Relaxed structures: AgAl

Films of AgAl with (11-20) faces were cut to different thicknesses. Each has the bulk's composition, and bare surfaces. Indices refer to the conventional cell of the ordered crystal (R-3m). On the cubic axes of the simpler crystal in which Al and Ag aren't told apart, (11-20) is of the type {110}. The in-plane lattice was held at the bulk's, and all atoms relaxed.

The (11-20) surface of AgAl (R-3m), 5.8 Å film, relaxed in PBEsol (GPAW):
8
Lattice="4.7104 0.0037 0 -1.8096 4.7165 0 0 0 17.3777" pbc="T T F"
Ag -0.905 2.358 6.58
Al 2.355 0.002 6.73
Al 1.45 2.36 7.793
Ag 0 0 7.881
Ag -0.905 2.358 9.497
Al 2.355 0.002 9.585
Al 1.45 2.36 10.647
Ag 0 0 10.798

The (11-20) surface of AgAl (R-3m), 7.3 Å film, relaxed in PBEsol (GPAW):
10
Lattice="4.7104 0.0037 0 -1.8096 4.7165 0 0 0 18.8369" pbc="T T F"
Ag -0.905 2.358 6.531
Al 2.355 0.002 6.573
Ag 0 0 7.865
Al 1.45 2.36 7.892
Al 2.355 0.002 9.418
Ag -0.905 2.358 9.418
Al 1.45 2.36 10.945
Ag 0 0 10.972
Al 2.355 0.002 12.264
Ag -0.905 2.358 12.306

The (11-20) surface of AgAl (R-3m), 8.8 Å film, relaxed in PBEsol (GPAW):
12
Lattice="4.7104 0.0037 0 -1.8096 4.7165 0 0 0 20.2961" pbc="T T F"
Ag -0.905 2.358 6.537
Al 2.355 0.002 6.552
Ag 0 0 7.848
Al 1.45 2.36 7.884
Al 2.355 0.002 9.442
Ag -0.905 2.358 9.423
Ag 0 0 10.873
Al 1.45 2.36 10.855
Al 2.355 0.002 12.412
Ag -0.905 2.358 12.448
Al 1.45 2.36 13.744
Ag 0 0 13.759

The (11-20) surface of AgAl (R-3m), 10.2 Å film, relaxed in PBEsol (GPAW):
14
Lattice="4.7104 0.0037 0 -1.8096 4.7165 0 0 0 21.7553" pbc="T T F"
Al 2.355 0.002 6.598
Ag -0.905 2.358 6.571
Ag 0 0 7.883
Al 1.45 2.36 7.898
Ag -0.905 2.358 9.435
Al 2.355 0.002 9.453
Ag 0 0 10.878
Al 1.45 2.36 10.878
Al 2.355 0.002 12.303
Ag -0.905 2.358 12.321
Ag 0 0 13.872
Al 1.45 2.36 13.858
Al 2.355 0.002 15.157
Ag -0.905 2.358 15.184
